Relaxed structures: ScTe

Biaxial strain was applied to ScTe in the (10-10) plane. Positive strain is tensile. The atoms and the rest of the lattice relaxed, so that the only stress is the imposed one.

ScTe (P63/mmc), relaxed in r2SCAN (VASP):
{"group": "P6_3/mmc", "cell": {"a": 4.142, "c": 6.931}, "sites": [["Sc", "2a", 0, 0, 0], ["Te", "2c", "1/3", "2/3", 0.25]]}

ScTe (P63/mmc), relaxed in LDA (VASP):
{"group": "P6_3/mmc", "cell": {"a": 4.011, "c": 6.875}, "sites": [["Sc", "2a", 0, 0, 0], ["Te", "2c", "1/3", "2/3", 0.25]]}

ScTe (P63/mmc), relaxed in vdW-DF3-opt1 (Quantum ESPRESSO):
{"group": "P6_3/mmc", "cell": {"a": 4.072, "c": 6.921}, "sites": [["Sc", "2a", 0, 0, 0], ["Te", "2c", "1/3", "2/3", 0.25]]}

ScTe (P63/mmc), relaxed in LAK (VASP):
{"group": "P6_3/mmc", "cell": {"a": 4.234, "c": 6.896}, "sites": [["Sc", "2a", 0, 0, 0], ["Te", "2c", "1/3", "2/3", 0.25]]}

ScTe (P63/mmc), -0.5% biaxial strain in the (10-10) plane, relaxed in r2SCAN (VASP):
{"group": "Cmcm", "cell": {"a": 4.122, "b": 7.21, "c": 6.896}, "sites": [["Sc", "4a", 0, 0, 0], ["Te", "4c", 0, 0.3323, 0.75]]}

ScTe (P63/mmc), -0.5% biaxial strain in the (10-10) plane, relaxed in PBEsol (GPAW):
{"group": "Cmcm", "cell": {"a": 4.014, "b": 7.022, "c": 6.903}, "sites": [["Sc", "4a", 0, 0, 0], ["Te", "4c", 0, 0.3322, 0.75]]}

ScTe (P63/mmc), -1% biaxial strain in the (10-10) plane, relaxed in r2SCAN (VASP):
{"group": "Cmcm", "cell": {"a": 4.101, "b": 7.248, "c": 6.861}, "sites": [["Sc", "4a", 0, 0, 0], ["Te", "4c", 0, 0.3312, 0.75]]}

ScTe (P63/mmc), -1% biaxial strain in the (10-10) plane, relaxed in PBEsol (GPAW):
{"group": "Cmcm", "cell": {"a": 3.994, "b": 7.058, "c": 6.868}, "sites": [["Sc", "4a", 0, 0, 0], ["Te", "4c", 0, 0.331, 0.75]]}

ScTe (P63/mmc), -1.5% biaxial strain in the (10-10) plane, relaxed in r2SCAN (VASP):
{"group": "Cmcm", "cell": {"a": 4.08, "b": 7.289, "c": 6.827}, "sites": [["Sc", "4a", 0, 0, 0], ["Te", "4c", 0, 0.3302, 0.75]]}

ScTe (P63/mmc), -1.5% biaxial strain in the (10-10) plane, relaxed in PBEsol (GPAW):
{"group": "Cmcm", "cell": {"a": 3.973, "b": 7.095, "c": 6.833}, "sites": [["Sc", "4a", 0, 0, 0], ["Te", "4c", 0, 0.3298, 0.75]]}

ScTe (P63/mmc), -1.5% biaxial strain in the (10-10) plane, relaxed in LDA (VASP):
{"group": "Cmcm", "cell": {"a": 3.951, "b": 7.053, "c": 6.773}, "sites": [["Sc", "4a", 0, 0, 0], ["Te", "4c", 0, 0.3298, 0.75]]}

ScTe (P63/mmc), -1.5% biaxial strain in the (10-10) plane, relaxed in vdW-DF3-opt1 (Quantum ESPRESSO):
{"group": "Cmcm", "cell": {"a": 4.01, "b": 7.163, "c": 6.819}, "sites": [["Sc", "4a", 0, 0, 0], ["Te", "4c", 0, 0.3298, 0.75]]}

ScTe (P63/mmc), -1.5% biaxial strain in the (10-10) plane, relaxed in LAK (VASP):
{"group": "Cmcm", "cell": {"a": 4.17, "b": 7.464, "c": 6.793}, "sites": [["Sc", "4a", 0, 0, 0], ["Te", "4c", 0, 0.3302, 0.75]]}

ScTe (P63/mmc), -1.5% biaxial strain in the (10-10) plane, other dimensions held, relaxed in r2SCAN (VASP):
{"group": "Cmcm", "cell": {"a": 4.08, "b": 7.175, "c": 6.827}, "sites": [["Sc", "4a", 0, 0, 0], ["Te", "4c", 0, 0.3317, 0.75]]}

ScTe (P63/mmc), -1.5% biaxial strain in the (10-10) plane, other dimensions held, relaxed in PBEsol (GPAW):
{"group": "Cmcm", "cell": {"a": 3.973, "b": 6.987, "c": 6.833}, "sites": [["Sc", "4a", 0, 0, 0], ["Te", "4c", 0, 0.3315, 0.75]]}
